Crystal record: TmMn3Cd2 (P6/mmm)

The starting structure is that of SmCo3Ga2 (Cmmm), with Sm replaced by Tm, Co replaced by Mn, and Ga replaced by Cd.

Method
VASP relaxed the atoms and the lattice in PBE, with PBE PAW potentials (Mn_pv, Cd, Tm_3), a 520 eV cutoff, Gaussian smearing of 0.1 eV and 4×4×6 k-points along the computed cell's own vectors. The spins are collinear and spin–orbit coupling is left out, so no moment has an orbital part. An atom's moment is the part within a sphere round it, so the atoms' moments needn't add up to the cell's. In a test, such moments on V to Ni lay typically 0.2 to 0.4 μB from measured ordered moments. In a test, a search of spin orders like the one below ended with antiparallel spins for three in four known antiferromagnets, and with parallel ones for seven in eight ferromagnets.

Computing times, on virtual CPUs of a shared server
Method | k-points | Work | Runs | Total CPU time
PBE (VASP) | 4×4×6 | 1 cell of 18 atoms, relaxed | 5 | 35 h
A total includes any relaxation, mostly from another method's geometry, and further runs for band edges, spin states, other properties or references, whose cells and meshes can differ.

A machine-learned potential finds that the relaxed structure, once disturbed, distorts and gains about 18 meV per atom or more. The 4f electrons of Tm are frozen in the core, as in Tm³⁺, so no computed moment includes theirs. By Hund's rules the free ion has 7 μB, from spin and orbit together, and a crystal's field can lower that. The PBE formation energy is against the pure elements, each relaxed by the same method, and has no fitted corrections. In a test on known compounds, such values lay typically 0.05 eV per atom from measured enthalpies, and over 0.18 in one case of ten.

Results
Net spin moment of the 18-atom cell, without the 4f electrons of Tm: PBE gives 12.22 μB
Formation energy: PBE gives 0.164 eV/atom
Volume: PBE gives 18.87 Å³ per atom

In PBE the state given has antiparallel spins that don't cancel, and no gap or one of under 0.1 eV. Its spins started with sizes of 4 μB on Mn. The crystal was first relaxed from a start with parallel spins, and two other patterns of signs were then tried at that geometry. The first state is the one given. The nearest other had antiparallel spins that don't cancel, with a net moment of 14.19 μB for this cell, and lay 111 meV per atom of Mn above it. An order that wasn't tried may lie lower. The relaxation kept the symmetry of the atoms and their starting spins. Any distortions of under 0.02 Å were then averaged out. The crystal started in the space group Cmmm and ended in P6/mmm.

As the formation energy is positive, the crystal is unstable against its elements in this method.

Structure
The crystal is hexagonal, P6/mmm (No. 191), with a = 9.166 Å, c = 4.667 Å. These and the sites are of the conventional cell, and the computed one has 18 atoms.

Element | Site | Position | Spin moment in PBE, without the 4f electrons of Tm (μB)
Mn | 3f | 0, 1/2, 0 | −2.66
Mn | 6l | 0.1939, 0.3879, 0 | 3.30
Cd | 6k | 0, 0.3147, 1/2 | 0.00
Tm | 1a | 0, 0, 0 | −0.16
Tm | 2d | 1/3, 2/3, 1/2 | 0.01